Relaxed structures: Ti2CoAu

In Ti2CoAu, every Au atom was replaced by Cu or Pd. Each began in the structure of Ti2CoAu, and the atoms and the lattice relaxed within its symmetry.

Ti2CoAu (P4/mmm), spin-polarized, relaxed in r2SCAN (our DFT code):
{"group": "P4/mmm", "cell": {"a": 2.97, "c": 6.868}, "sites": [["Au", "1d", 0.5, 0.5, 0.5], ["Co", "1c", 0.5, 0.5, 0], ["Ti", "2g", 0, 0, 0.2192]]}

Ti2CoAu (P4/mmm), spin-polarized, relaxed in PBEsol (our DFT code) (doubtful: it relaxed to a cell whose proportions differ from the given one's by over 8%):
{"group": "P4/mmm", "cell": {"a": 2.841, "c": 7.178}, "sites": [["Au", "1d", 0.5, 0.5, 0.5], ["Co", "1c", 0.5, 0.5, 0], ["Ti", "2g", 0, 0, 0.2175]]}

Ti2CoAu (P4/mmm), spin-polarized, relaxed in optB88-vdW (VASP):
{"group": "P4/mmm", "cell": {"a": 2.891, "c": 7.184}, "sites": [["Au", "1d", 0.5, 0.5, 0.5], ["Co", "1c", 0.5, 0.5, 0], ["Ti", "2g", 0, 0, 0.2168]]}

Ti2CoAu (P4/mmm), spin-polarized, relaxed in r2SCAN+rVV10 (our DFT code):
{"group": "P4/mmm", "cell": {"a": 2.948, "c": 6.891}, "sites": [["Au", "1d", 0.5, 0.5, 0.5], ["Co", "1c", 0.5, 0.5, 0], ["Ti", "2g", 0, 0, 0.2193]]}

Ti2CoCu (P4/mmm), spin-polarized, unstable to distortion according to a learned potential, relaxed in r2SCAN (our DFT code) (doubtful):
{"group": "P4/mmm", "cell": {"a": 3.036, "c": 6.03}, "sites": [["Co", "1c", 0.5, 0.5, 0], ["Cu", "1d", 0.5, 0.5, 0.5], ["Ti", "2g", 0, 0, 0.244]]}

Ti2CoCu (P4/mmm), spin-polarized, unstable to distortion according to a learned potential, relaxed in optB88-vdW (VASP):
{"group": "P4/mmm", "cell": {"a": 2.948, "c": 6.316}, "sites": [["Co", "1c", 0.5, 0.5, 0], ["Cu", "1d", 0.5, 0.5, 0.5], ["Ti", "2g", 0, 0, 0.2378]]}

Ti2CoCu (P4/mmm), spin-polarized, unstable to distortion according to a learned potential, relaxed in r2SCAN+rVV10 (our DFT code) (doubtful):
{"group": "P4/mmm", "cell": {"a": 3.025, "c": 6.017}, "sites": [["Co", "1c", 0.5, 0.5, 0], ["Cu", "1d", 0.5, 0.5, 0.5], ["Ti", "2g", 0, 0, 0.2441]]}

Ti2CoPd (P4/mmm), relaxed in r2SCAN (our DFT code):
{"group": "P4/mmm", "cell": {"a": 2.81, "c": 7.127}, "sites": [["Co", "1c", 0.5, 0.5, 0], ["Pd", "1d", 0.5, 0.5, 0.5], ["Ti", "2g", 0, 0, 0.2262]]}

Ti2CoPd (P4/mmm), relaxed in PBEsol (our DFT code):
{"group": "P4/mmm", "cell": {"a": 2.791, "c": 7.079}, "sites": [["Co", "1c", 0.5, 0.5, 0], ["Pd", "1d", 0.5, 0.5, 0.5], ["Ti", "2g", 0, 0, 0.2258]]}

Ti2CoPd (P4/mmm), relaxed in optB88-vdW (VASP):
{"group": "P4/mmm", "cell": {"a": 2.827, "c": 7.118}, "sites": [["Co", "1c", 0.5, 0.5, 0], ["Pd", "1d", 0.5, 0.5, 0.5], ["Ti", "2g", 0, 0, 0.2249]]}

Ti2CoPd (P4/mmm), relaxed in r2SCAN+rVV10 (our DFT code):
{"group": "P4/mmm", "cell": {"a": 2.799, "c": 7.113}, "sites": [["Co", "1c", 0.5, 0.5, 0], ["Pd", "1d", 0.5, 0.5, 0.5], ["Ti", "2g", 0, 0, 0.2263]]}

Ti2CoCu (P4/mmm), held on the lattice of Ti2CoAu, spin-polarized, relaxed in r2SCAN (our DFT code) (doubtful):
{"group": "P4/mmm", "cell": {"a": 2.973, "c": 6.86}, "sites": [["Co", "1c", 0.5, 0.5, 0], ["Cu", "1d", 0.5, 0.5, 0.5], ["Ti", "2g", 0, 0, 0.236]]}

Ti2CoCu (P4/mmm), held on the lattice of Ti2CoAu, spin-polarized, relaxed in PBEsol (our DFT code) (doubtful: it relaxed to a cell whose proportions differ from the given one's by over 8%):
{"group": "P4/mmm", "cell": {"a": 2.841, "c": 7.178}, "sites": [["Co", "1c", 0.5, 0.5, 0], ["Cu", "1d", 0.5, 0.5, 0.5], ["Ti", "2g", 0, 0, 0.2276]]}

Ti2CoCu (P4/mmm), held on the lattice of Ti2CoAu, spin-polarized, relaxed in optB88-vdW (VASP):
{"group": "P4/mmm", "cell": {"a": 2.891, "c": 7.181}, "sites": [["Co", "1c", 0.5, 0.5, 0], ["Cu", "1d", 0.5, 0.5, 0.5], ["Ti", "2g", 0, 0, 0.227]]}

Ti2CoCu (P4/mmm), held on the lattice of Ti2CoAu, spin-polarized, relaxed in r2SCAN+rVV10 (our DFT code) (doubtful):
{"group": "P4/mmm", "cell": {"a": 2.95, "c": 6.884}, "sites": [["Co", "1c", 0.5, 0.5, 0], ["Cu", "1d", 0.5, 0.5, 0.5], ["Ti", "2g", 0, 0, 0.2357]]}
